Relaxed structures: NbMn

The outermost plane of Mn on both faces of a (010) film of NbMn was replaced by V, Cr or Fe. The film has 10 atoms in its cell. They relaxed, at the in-plane lattice that an earlier step gave it.

A (010) film of NbMn, about 11 Å thick ({110} on the underlying cubic axes), spin-polarized, relaxed in PBE (GPAW):
10
Lattice="4.1095 0 0 0 3.1521 0 0 0 22.0365" pbc="T T F"
Nb 2.055 0 6.395
Mn 0 1.576 6.729
Mn 0 0 8.718
Nb 2.055 1.576 8.765
Nb 2.055 0 11.018
Mn 0 1.576 11.018
Mn 0 0 13.318
Nb 2.055 1.576 13.271
Mn 0 1.576 15.308
Nb 2.055 0 15.642

A (010) film of NbMn, about 11 Å thick ({110} on the underlying cubic axes), with V for the outermost Mn, spin-polarized, relaxed in PBE (GPAW):
10
Lattice="4.1095 0 0 0 3.1521 0 0 0 22.2421" pbc="T T F"
Nb 2.055 0 6.514
V 0 1.576 6.788
Mn 0 0 8.815
Nb 2.055 1.576 8.876
Nb 2.055 0 11.121
Mn 0 1.576 11.121
Mn 0 0 13.427
Nb 2.055 1.576 13.366
V 0 1.576 15.454
Nb 2.055 0 15.728

A (010) film of NbMn, about 11 Å thick ({110} on the underlying cubic axes), with Fe for the outermost Mn, spin-polarized, relaxed in PBE (GPAW):
10
Lattice="4.1095 0 0 0 3.1521 0 0 0 22.2421" pbc="T T F"
Nb 2.055 0 6.521
Fe 0 1.576 6.892
Mn 0 0 8.841
Nb 2.055 1.576 8.87
Nb 2.055 0 11.121
Mn 0 1.576 11.121
Mn 0 0 13.402
Nb 2.055 1.576 13.372
Fe 0 1.576 15.351
Nb 2.055 0 15.722
